Crystal record: MnRu7 (Fm-3m)

This crystal was built from MnIr7 (Fm-3m) by replacing Ir by Ru.

Method
Structure relaxed by r2SCAN in the program VASP. Also run on that structure: optB86b-vdW+SOC (VASP). Relaxed separately: PBEsol (VASP).

Computing times, on virtual CPUs of a shared Intel Xeon server
Method | k-points | One run
r2SCAN (VASP) | 8×8×8 | not given
PBEsol (VASP) | 8×8×8 | not given
optB86b-vdW+SOC (VASP) | 8×8×8 | not given
LAK (VASP) | 8×8×8 | not given
PBEsol+DMFT (w2dynamics) | 14×14×14 | 19 min on 8 CPUs
One run is the wall time to compute the 8-atom cell from scratch, at fixed geometry with those k-points, plus any analysis of its bands, orbitals and charges, which differs between methods. DMFT's k-points and times are for primitive cells, which can have fewer atoms, and one run covers its bands and all the iterations of its loop.

r2SCAN tends to overstate a metal's moments. The formation energy's elemental references include antiferromagnetic fcc Mn. Bulk MnRu7 was computed with parallel spins. At its relaxed geometry under PBEsol, one antiparallel start ends about 80 meV per magnetic atom higher, and no other order was tried. That test may not hold for r2SCAN, which finds much larger moments.

Structure
data_MnRu7
_symmetry_space_group_name_H-M 'Fm-3m'
_symmetry_Int_Tables_number 225
_cell_length_a 7.574
_cell_length_b 7.574
_cell_length_c 7.574
_cell_angle_alpha 90
_cell_angle_beta 90
_cell_angle_gamma 90
loop_
_atom_site_label
_atom_site_fract_x
_atom_site_fract_y
_atom_site_fract_z
Mn1 0 0 0
Ru1 0 0 0.5
Ru2 0 0.25 0.25

Properties
Property | r2SCAN | PBEsol | optB86b-vdW+SOC
Formation energy (eV/atom) | 0.071 | 0.098 | n/a
Spin moment per atom (μB) | 0.26 | 0.25 | 0.26
Volume per atom (Å³) | 13.58 | 13.18 | n/a
Bulk modulus (GPa) | 283 | 317 | n/a

It has no band gap in r2SCAN, and the states at the Fermi level are mainly Ru d. With 10×10×10 k-points in place of 8×8×8, r2SCAN gives a spin moment per atom of 0.21 μB. Dynamical mean-field theory (PBEsol+DMFT in w2dynamics; U = 6 eV and J = 0.76 eV on Mn d; U = 4.7 eV and J = 0.62 eV on Ru d) describes the paramagnet at 600 K. Such results depend on U and J. The paramagnet is a metal whose carriers scatter off the localised d electrons of Mn, so no mass enhancement is given. It has unscreened d moments of up to 2.3 μB.

Stability
At 0 K, the machine-learned potential PET-OMat-S finds no imaginary vibration in a supercell of 64 atoms. In r2SCAN it is unstable against its elements.